Relaxed structures: HfZrN2

In HfZrN2, every Zr atom was replaced by Ti, Nb, Mo or Ru. Each began in the structure of HfZrN2, and the atoms and the lattice relaxed within its symmetry.

HfZrN2 (P-3m1), relaxed in r2SCAN (VASP):
{"group": "P-3m1", "cell": {"a": 3.159, "c": 10.91}, "sites": [["Hf", "2d", "1/3", "2/3", 0.376], ["N", "1a", 0, 0, 0], ["N", "1b", 0, 0, 0.5], ["N", "2c", 0, 0, 0.254], ["Zr", "2d", "1/3", "2/3", 0.8739]]}

HfTiN2 (P-3m1), relaxed in r2SCAN (VASP):
{"group": "P-3m1", "cell": {"a": 3.043, "c": 10.546}, "sites": [["Hf", "2d", "1/3", "2/3", 0.3694], ["N", "1a", 0, 0, 0], ["N", "1b", 0, 0, 0.5], ["N", "2c", 0, 0, 0.2412], ["Ti", "2d", "1/3", "2/3", 0.8806]]}

HfTiN2 (P-3m1), relaxed in PBEsol (VASP):
{"group": "P-3m1", "cell": {"a": 3.026, "c": 10.463}, "sites": [["Hf", "2d", "1/3", "2/3", 0.369], ["N", "1a", 0, 0, 0], ["N", "1b", 0, 0, 0.5], ["N", "2c", 0, 0, 0.2401], ["Ti", "2d", "1/3", "2/3", 0.881]]}

HfNbN2 (P-3m1), relaxed in r2SCAN (VASP):
{"group": "P-3m1", "cell": {"a": 3.052, "c": 10.98}, "sites": [["Hf", "2d", "1/3", "2/3", 0.3782], ["N", "1a", 0, 0, 0], ["N", "1b", 0, 0, 0.5], ["N", "2c", 0, 0, 0.2487], ["Nb", "2d", "1/3", "2/3", 0.8741]]}

HfNbN2 (P-3m1), relaxed in PBEsol (VASP):
{"group": "P-3m1", "cell": {"a": 3.036, "c": 10.888}, "sites": [["Hf", "2d", "1/3", "2/3", 0.3772], ["N", "1a", 0, 0, 0], ["N", "1b", 0, 0, 0.5], ["N", "2c", 0, 0, 0.247], ["Nb", "2d", "1/3", "2/3", 0.8747]]}

HfMoN2 (P-3m1), relaxed in r2SCAN (VASP):
{"group": "P-3m1", "cell": {"a": 3.001, "c": 11.029}, "sites": [["Hf", "2d", "1/3", "2/3", 0.3759], ["Mo", "2d", "1/3", "2/3", 0.8751], ["N", "1a", 0, 0, 0], ["N", "1b", 0, 0, 0.5], ["N", "2c", 0, 0, 0.2396]]}

HfMoN2 (P-3m1), relaxed in PBEsol (VASP):
{"group": "P-3m1", "cell": {"a": 2.987, "c": 10.921}, "sites": [["Hf", "2d", "1/3", "2/3", 0.3753], ["Mo", "2d", "1/3", "2/3", 0.8754], ["N", "1a", 0, 0, 0], ["N", "1b", 0, 0, 0.5], ["N", "2c", 0, 0, 0.2387]]}

HfRuN2 (P-3m1), unstable to distortion according to a learned potential, relaxed in r2SCAN (VASP):
{"group": "P-3m1", "cell": {"a": 3.121, "c": 10.473}, "sites": [["Hf", "2d", "1/3", "2/3", 0.3671], ["N", "1a", 0, 0, 0], ["N", "1b", 0, 0, 0.5], ["N", "2c", 0, 0, 0.2505], ["Ru", "2d", "1/3", "2/3", 0.9023]]}

HfRuN2 (P-3m1), unstable to distortion according to a learned potential, relaxed in PBEsol (VASP):
{"group": "P-3m1", "cell": {"a": 3.104, "c": 10.325}, "sites": [["Hf", "2d", "1/3", "2/3", 0.3678], ["N", "1a", 0, 0, 0], ["N", "1b", 0, 0, 0.5], ["N", "2c", 0, 0, 0.247], ["Ru", "2d", "1/3", "2/3", 0.902]]}

HfNbN2 (P-3m1), held on the lattice of HfZrN2, relaxed in r2SCAN (VASP):
{"group": "P-3m1", "cell": {"a": 3.159, "c": 10.91}, "sites": [["Hf", "2d", "1/3", "2/3", 0.3789], ["N", "1a", 0, 0, 0], ["N", "1b", 0, 0, 0.5], ["N", "2c", 0, 0, 0.2492], ["Nb", "2d", "1/3", "2/3", 0.8738]]}

HfNbN2 (P-3m1), held on the lattice of HfZrN2, relaxed in PBEsol (VASP):
{"group": "P-3m1", "cell": {"a": 3.141, "c": 10.832}, "sites": [["Hf", "2d", "1/3", "2/3", 0.3778], ["N", "1a", 0, 0, 0], ["N", "1b", 0, 0, 0.5], ["N", "2c", 0, 0, 0.2476], ["Nb", "2d", "1/3", "2/3", 0.8744]]}
